Relaxed structures: Mg2Cd2ZnTe5

In Mg2Cd2ZnTe5, every Mg atom was replaced by Be, Ca or Sn. Each began in the structure of Mg2Cd2ZnTe5, and the atoms and the lattice relaxed within its symmetry.

Mg2Cd2ZnTe5 (R3m), relaxed in HSE06:
{"group": "R3m", "cell": {"a": 4.555, "c": 55.827}, "sites": [["Cd", "3a", 0, 0, 0.001], ["Cd", "3a", 0, 0, 0.1986], ["Mg", "3a", 0, 0, 0.4018], ["Mg", "3a", 0, 0, 0.5993], ["Te", "3a", 0, 0, 0.0518], ["Te", "3a", 0, 0, 0.2494], ["Te", "3a", 0, 0, 0.452], ["Te", "3a", 0, 0, 0.6494], ["Te", "3a", 0, 0, 0.8472], ["Zn", "3a", 0, 0, 0.7995]]}

Mg2Cd2ZnTe5 (R3m), relaxed in r2SCAN+D3(BJ)-ATM:
{"group": "R3m", "cell": {"a": 4.525, "c": 55.533}, "sites": [["Cd", "3a", 0, 0, 0.8015], ["Cd", "3a", 0, 0, 0.9988], ["Mg", "3a", 0, 0, 0.4008], ["Mg", "3a", 0, 0, 0.5981], ["Te", "3a", 0, 0, 0.153], ["Te", "3a", 0, 0, 0.3507], ["Te", "3a", 0, 0, 0.5478], ["Te", "3a", 0, 0, 0.7507], ["Te", "3a", 0, 0, 0.9481], ["Zn", "3a", 0, 0, 0.2005]]}

Be2Cd2ZnTe5 (R3m), relaxed in HSE06:
{"group": "R3m", "cell": {"a": 4.302, "c": 53.659}, "sites": [["Be", "3a", 0, 0, 0.4011], ["Be", "3a", 0, 0, 0.6009], ["Cd", "3a", 0, 0, 0.0021], ["Cd", "3a", 0, 0, 0.202], ["Te", "3a", 0, 0, 0.0544], ["Te", "3a", 0, 0, 0.2544], ["Te", "3a", 0, 0, 0.4463], ["Te", "3a", 0, 0, 0.6461], ["Te", "3a", 0, 0, 0.8459], ["Zn", "3a", 0, 0, 0.7968]]}

Ca2Cd2ZnTe5 (R3m), relaxed in PBEsol:
{"group": "R3m", "cell": {"a": 4.606, "c": 58.829}, "sites": [["Ca", "3a", 0, 0, 0.4008], ["Ca", "3a", 0, 0, 0.5959], ["Cd", "3a", 0, 0, 0.8041], ["Cd", "3a", 0, 0, 0.999], ["Te", "3a", 0, 0, 0.1529], ["Te", "3a", 0, 0, 0.3487], ["Te", "3a", 0, 0, 0.5435], ["Te", "3a", 0, 0, 0.7564], ["Te", "3a", 0, 0, 0.9514], ["Zn", "3a", 0, 0, 0.1975]]}

Ca2Cd2ZnTe5 (R3m), relaxed in r2SCAN:
{"group": "R3m", "cell": {"a": 4.666, "c": 59.19}, "sites": [["Ca", "3a", 0, 0, 0.401], ["Ca", "3a", 0, 0, 0.5961], ["Cd", "3a", 0, 0, 0.804], ["Cd", "3a", 0, 0, 0.999], ["Te", "3a", 0, 0, 0.1528], ["Te", "3a", 0, 0, 0.3487], ["Te", "3a", 0, 0, 0.5436], ["Te", "3a", 0, 0, 0.7561], ["Te", "3a", 0, 0, 0.9512], ["Zn", "3a", 0, 0, 0.1974]]}

Sn2Cd2ZnTe5 (R3m), unstable to distortion according to a learned potential, relaxed in PBEsol:
{"group": "R3m", "cell": {"a": 4.471, "c": 63.046}, "sites": [["Cd", "3a", 0, 0, 0.0015], ["Cd", "3a", 0, 0, 0.1952], ["Sn", "3a", 0, 0, 0.4048], ["Sn", "3a", 0, 0, 0.5986], ["Te", "3a", 0, 0, 0.0471], ["Te", "3a", 0, 0, 0.2409], ["Te", "3a", 0, 0, 0.459], ["Te", "3a", 0, 0, 0.6522], ["Te", "3a", 0, 0, 0.8468], ["Zn", "3a", 0, 0, 0.8041]]}

Sn2Cd2ZnTe5 (R3m), unstable to distortion according to a learned potential, relaxed in r2SCAN:
{"group": "R3m", "cell": {"a": 4.503, "c": 64.352}, "sites": [["Cd", "3a", 0, 0, 0.0014], ["Cd", "3a", 0, 0, 0.1949], ["Sn", "3a", 0, 0, 0.4044], ["Sn", "3a", 0, 0, 0.598], ["Te", "3a", 0, 0, 0.0471], ["Te", "3a", 0, 0, 0.2407], ["Te", "3a", 0, 0, 0.4596], ["Te", "3a", 0, 0, 0.6526], ["Te", "3a", 0, 0, 0.8469], ["Zn", "3a", 0, 0, 0.8043]]}

Sn2Cd2ZnTe5 (R3m), unstable to distortion according to a learned potential, relaxed in r2SCAN+D3(BJ)-ATM:
{"group": "R3m", "cell": {"a": 4.478, "c": 63.951}, "sites": [["Cd", "3a", 0, 0, 0.0015], ["Cd", "3a", 0, 0, 0.195], ["Sn", "3a", 0, 0, 0.4046], ["Sn", "3a", 0, 0, 0.5983], ["Te", "3a", 0, 0, 0.047], ["Te", "3a", 0, 0, 0.2406], ["Te", "3a", 0, 0, 0.4594], ["Te", "3a", 0, 0, 0.6524], ["Te", "3a", 0, 0, 0.8468], ["Zn", "3a", 0, 0, 0.8042]]}
